Relaxed structures: TiV2NbSi8

Biaxial strain was applied to TiV2NbSi8 in the (001) plane. Positive strain is tensile. Indices refer to the conventional cell of the ordered crystal (Pmm2). The atoms and the rest of the lattice relaxed, so that the only stress is the imposed one.

TiV2NbSi8 (Pmm2), -2% biaxial strain in the (001) plane, relaxed in r2SCAN (VASP):
{"group": "Pmm2", "cell": {"a": 3.394, "b": 3.484, "c": 13.618}, "sites": [["Nb", "1c", 0.5, 0, 0.3847], ["Si", "1a", 0, 0, 0.2352], ["Si", "1a", 0, 0, 0.565], ["Si", "1b", 0, 0.5, 0.4482], ["Si", "1b", 0, 0.5, 0.76], ["Si", "1c", 0.5, 0, 0.0572], ["Si", "1c", 0.5, 0, 0.7579], ["Si", "1d", 0.5, 0.5, 0.2387], ["Si", "1d", 0.5, 0.5, 0.9395], ["Ti", "1d", 0.5, 0.5, 0.6143], ["V", "1a", 0, 0, 0.899], ["V", "1b", 0, 0.5, 0.1002]]}

TiV2NbSi8 (Pmm2), -2% biaxial strain in the (001) plane, relaxed in PBE (VASP):
{"group": "Pmm2", "cell": {"a": 3.418, "b": 3.5, "c": 13.682}, "sites": [["Nb", "1c", 0.5, 0, 0.3856], ["Si", "1a", 0, 0, 0.2362], ["Si", "1a", 0, 0, 0.5662], ["Si", "1b", 0, 0.5, 0.4478], ["Si", "1b", 0, 0.5, 0.7591], ["Si", "1c", 0.5, 0, 0.0577], ["Si", "1c", 0.5, 0, 0.7569], ["Si", "1d", 0.5, 0.5, 0.2394], ["Si", "1d", 0.5, 0.5, 0.9387], ["Ti", "1d", 0.5, 0.5, 0.6134], ["V", "1a", 0, 0, 0.8981], ["V", "1b", 0, 0.5, 0.1008]]}

TiV2NbSi8 (Pmm2), -1% biaxial strain in the (001) plane, relaxed in r2SCAN (VASP):
{"group": "Pmm2", "cell": {"a": 3.428, "b": 3.52, "c": 13.498}, "sites": [["Nb", "1c", 0.5, 0, 0.3857], ["Si", "1a", 0, 0, 0.2353], ["Si", "1a", 0, 0, 0.5652], ["Si", "1b", 0, 0.5, 0.4476], ["Si", "1b", 0, 0.5, 0.7599], ["Si", "1c", 0.5, 0, 0.0577], ["Si", "1c", 0.5, 0, 0.7578], ["Si", "1d", 0.5, 0.5, 0.2389], ["Si", "1d", 0.5, 0.5, 0.9394], ["Ti", "1d", 0.5, 0.5, 0.6133], ["V", "1a", 0, 0, 0.8993], ["V", "1b", 0, 0.5, 0.0999]]}

TiV2NbSi8 (Pmm2), -1% biaxial strain in the (001) plane, relaxed in PBE (VASP):
{"group": "Pmm2", "cell": {"a": 3.453, "b": 3.535, "c": 13.551}, "sites": [["Nb", "1c", 0.5, 0, 0.3866], ["Si", "1a", 0, 0, 0.2363], ["Si", "1a", 0, 0, 0.5664], ["Si", "1b", 0, 0.5, 0.4471], ["Si", "1b", 0, 0.5, 0.7591], ["Si", "1c", 0.5, 0, 0.0582], ["Si", "1c", 0.5, 0, 0.7569], ["Si", "1d", 0.5, 0.5, 0.2395], ["Si", "1d", 0.5, 0.5, 0.9385], ["Ti", "1d", 0.5, 0.5, 0.6124], ["V", "1a", 0, 0, 0.8987], ["V", "1b", 0, 0.5, 0.1003]]}

TiV2NbSi8 (Pmm2), +1% biaxial strain in the (001) plane, relaxed in r2SCAN (VASP):
{"group": "Pmm2", "cell": {"a": 3.498, "b": 3.591, "c": 13.25}, "sites": [["Nb", "1c", 0.5, 0, 0.3876], ["Si", "1a", 0, 0, 0.2351], ["Si", "1a", 0, 0, 0.5659], ["Si", "1b", 0, 0.5, 0.4467], ["Si", "1b", 0, 0.5, 0.76], ["Si", "1c", 0.5, 0, 0.0585], ["Si", "1c", 0.5, 0, 0.7578], ["Si", "1d", 0.5, 0.5, 0.2388], ["Si", "1d", 0.5, 0.5, 0.9391], ["Ti", "1d", 0.5, 0.5, 0.6115], ["V", "1a", 0, 0, 0.9002], ["V", "1b", 0, 0.5, 0.0989]]}

TiV2NbSi8 (Pmm2), +1% biaxial strain in the (001) plane, relaxed in PBE (VASP):
{"group": "Pmm2", "cell": {"a": 3.523, "b": 3.607, "c": 13.286}, "sites": [["Nb", "1c", 0.5, 0, 0.3887], ["Si", "1a", 0, 0, 0.2361], ["Si", "1a", 0, 0, 0.5671], ["Si", "1b", 0, 0.5, 0.446], ["Si", "1b", 0, 0.5, 0.7593], ["Si", "1c", 0.5, 0, 0.0592], ["Si", "1c", 0.5, 0, 0.7573], ["Si", "1d", 0.5, 0.5, 0.2392], ["Si", "1d", 0.5, 0.5, 0.938], ["Ti", "1d", 0.5, 0.5, 0.6104], ["V", "1a", 0, 0, 0.8997], ["V", "1b", 0, 0.5, 0.0991]]}

TiV2NbSi8 (Pmm2), +2% biaxial strain in the (001) plane, relaxed in r2SCAN (VASP):
{"group": "Pmm2", "cell": {"a": 3.532, "b": 3.626, "c": 13.126}, "sites": [["Nb", "1c", 0.5, 0, 0.3886], ["Si", "1a", 0, 0, 0.235], ["Si", "1a", 0, 0, 0.5663], ["Si", "1b", 0, 0.5, 0.4462], ["Si", "1b", 0, 0.5, 0.7602], ["Si", "1c", 0.5, 0, 0.0588], ["Si", "1c", 0.5, 0, 0.7581], ["Si", "1d", 0.5, 0.5, 0.2384], ["Si", "1d", 0.5, 0.5, 0.9388], ["Ti", "1d", 0.5, 0.5, 0.6105], ["V", "1a", 0, 0, 0.9008], ["V", "1b", 0, 0.5, 0.0982]]}

TiV2NbSi8 (Pmm2), +2% biaxial strain in the (001) plane, relaxed in PBE (VASP):
{"group": "Pmm2", "cell": {"a": 3.558, "b": 3.642, "c": 13.164}, "sites": [["Nb", "1c", 0.5, 0, 0.3896], ["Si", "1a", 0, 0, 0.236], ["Si", "1a", 0, 0, 0.5674], ["Si", "1b", 0, 0.5, 0.4454], ["Si", "1b", 0, 0.5, 0.7595], ["Si", "1c", 0.5, 0, 0.0595], ["Si", "1c", 0.5, 0, 0.7575], ["Si", "1d", 0.5, 0.5, 0.2389], ["Si", "1d", 0.5, 0.5, 0.9378], ["Ti", "1d", 0.5, 0.5, 0.6096], ["V", "1a", 0, 0, 0.9003], ["V", "1b", 0, 0.5, 0.0985]]}

TiV2NbSi8 (Pmm2), +2% biaxial strain in the (001) plane, other dimensions held, relaxed in r2SCAN (VASP):
{"group": "Pmm2", "cell": {"a": 3.532, "b": 3.626, "c": 13.38}, "sites": [["Nb", "1c", 0.5, 0, 0.387], ["Si", "1a", 0, 0, 0.2353], ["Si", "1a", 0, 0, 0.5646], ["Si", "1b", 0, 0.5, 0.4465], ["Si", "1b", 0, 0.5, 0.7601], ["Si", "1c", 0.5, 0, 0.058], ["Si", "1c", 0.5, 0, 0.758], ["Si", "1d", 0.5, 0.5, 0.239], ["Si", "1d", 0.5, 0.5, 0.9399], ["Ti", "1d", 0.5, 0.5, 0.612], ["V", "1a", 0, 0, 0.8997], ["V", "1b", 0, 0.5, 0.0999]]}

TiV2NbSi8 (Pmm2), +2% biaxial strain in the (001) plane, other dimensions held, relaxed in PBE (VASP):
{"group": "Pmm2", "cell": {"a": 3.558, "b": 3.642, "c": 13.421}, "sites": [["Nb", "1c", 0.5, 0, 0.388], ["Si", "1a", 0, 0, 0.2362], ["Si", "1a", 0, 0, 0.566], ["Si", "1b", 0, 0.5, 0.4458], ["Si", "1b", 0, 0.5, 0.7594], ["Si", "1c", 0.5, 0, 0.0587], ["Si", "1c", 0.5, 0, 0.7575], ["Si", "1d", 0.5, 0.5, 0.2393], ["Si", "1d", 0.5, 0.5, 0.9387], ["Ti", "1d", 0.5, 0.5, 0.6109], ["V", "1a", 0, 0, 0.8992], ["V", "1b", 0, 0.5, 0.1001]]}
